Relaxed structures: ZnO

Shear strain was applied to ZnO between [11-20] and [1-100]. The strain is the decrease of the right angle between them, in hundredths of a radian. Only the atoms relaxed in the strained cells.

ZnO (P63mc), relaxed in HSE06 (VASP):
{"group": "P6_3mc", "cell": {"a": 3.258, "c": 5.236}, "sites": [["O", "2b", "1/3", "2/3", 0.3797], ["Zn", "2b", "1/3", "2/3", 0.9993]]}

ZnO (P63mc), +0.75% shear strain between [11-20] and [1-100], relaxed in HSE06 (VASP):
{"group": "P2_1", "cell": {"a": 3.248, "b": 5.236, "c": 3.258, "beta": 119.68}, "sites": [["O", "2a", 0.3334, 0.6203, 0.6681], ["Zn", "2a", 0.3333, 0.0007, 0.6673]]}

ZnO (P63mc), +0.75% shear strain between [11-20] and [1-100], relaxed in PBEsol (Quantum ESPRESSO):
{"group": "P2_1", "cell": {"a": 3.221, "b": 5.215, "c": 3.231, "beta": 119.68}, "sites": [["O", "2a", 0.3333, 0.621, 0.6681], ["Zn", "2a", 0.3333, 0, 0.6674]]}

ZnO (P63mc), +0.75% shear strain between [11-20] and [1-100], relaxed in r2SCAN (VASP):
{"group": "P2_1", "cell": {"a": 3.228, "b": 5.231, "c": 3.239, "beta": 119.68}, "sites": [["O", "2a", 0.3333, 0.6213, 0.6683], ["Zn", "2a", 0.3333, 0.9997, 0.6672]]}

ZnO (P63mc), +0.75% shear strain between [11-20] and [1-100], relaxed in LDA (VASP):
{"group": "P2_1", "cell": {"a": 3.187, "b": 5.167, "c": 3.197, "beta": 119.68}, "sites": [["O", "2a", 0.3333, 0.6212, 0.6682], ["Zn", "2a", 0.3333, 0.9998, 0.6674]]}

ZnO (P63mc), +1.5% shear strain between [11-20] and [1-100], relaxed in HSE06 (VASP):
{"group": "P2_1", "cell": {"a": 3.237, "b": 5.236, "c": 3.258, "beta": 119.35}, "sites": [["O", "2a", 0.3333, 0.6203, 0.6694], ["Zn", "2a", 0.3333, 0.0007, 0.6681]]}

ZnO (P63mc), +1.5% shear strain between [11-20] and [1-100], relaxed in PBEsol (Quantum ESPRESSO):
{"group": "P2_1", "cell": {"a": 3.21, "b": 5.215, "c": 3.231, "beta": 119.35}, "sites": [["O", "2a", 0.3333, 0.621, 0.6696], ["Zn", "2a", 0.3333, 0, 0.6682]]}

ZnO (P63mc), +1.5% shear strain between [11-20] and [1-100], relaxed in r2SCAN (VASP):
{"group": "P2_1", "cell": {"a": 3.217, "b": 5.231, "c": 3.239, "beta": 119.35}, "sites": [["O", "2a", 0.3338, 0.6212, 0.6696], ["Zn", "2a", 0.3326, 0.9998, 0.6682]]}

ZnO (P63mc), +1.5% shear strain between [11-20] and [1-100], relaxed in LDA (VASP):
{"group": "P2_1", "cell": {"a": 3.177, "b": 5.167, "c": 3.198, "beta": 119.35}, "sites": [["O", "2a", 0.3333, 0.6212, 0.6696], ["Zn", "2a", 0.3333, 0.9998, 0.6681]]}

ZnO (P63mc), +2.25% shear strain between [11-20] and [1-100], relaxed in HSE06 (VASP):
{"group": "P2_1", "cell": {"a": 3.227, "b": 5.236, "c": 3.259, "beta": 119.03}, "sites": [["O", "2a", 0.3332, 0.6203, 0.6709], ["Zn", "2a", 0.3334, 0.0007, 0.6686]]}

ZnO (P63mc), +2.25% shear strain between [11-20] and [1-100], relaxed in PBEsol (Quantum ESPRESSO):
{"group": "P2_1", "cell": {"a": 3.2, "b": 5.215, "c": 3.232, "beta": 119.03}, "sites": [["O", "2a", 0.3332, 0.621, 0.671], ["Zn", "2a", 0.3333, 0, 0.6689]]}

ZnO (P63mc), +2.25% shear strain between [11-20] and [1-100], relaxed in r2SCAN (VASP):
{"group": "P2_1", "cell": {"a": 3.207, "b": 5.231, "c": 3.239, "beta": 119.03}, "sites": [["O", "2a", 0.3339, 0.6212, 0.6719], ["Zn", "2a", 0.3325, 0.9998, 0.6679]]}

ZnO (P63mc), +2.25% shear strain between [11-20] and [1-100], relaxed in LDA (VASP):
{"group": "P2_1", "cell": {"a": 3.166, "b": 5.167, "c": 3.198, "beta": 119.03}, "sites": [["O", "2a", 0.3333, 0.6212, 0.6711], ["Zn", "2a", 0.3333, 0.9998, 0.6688]]}
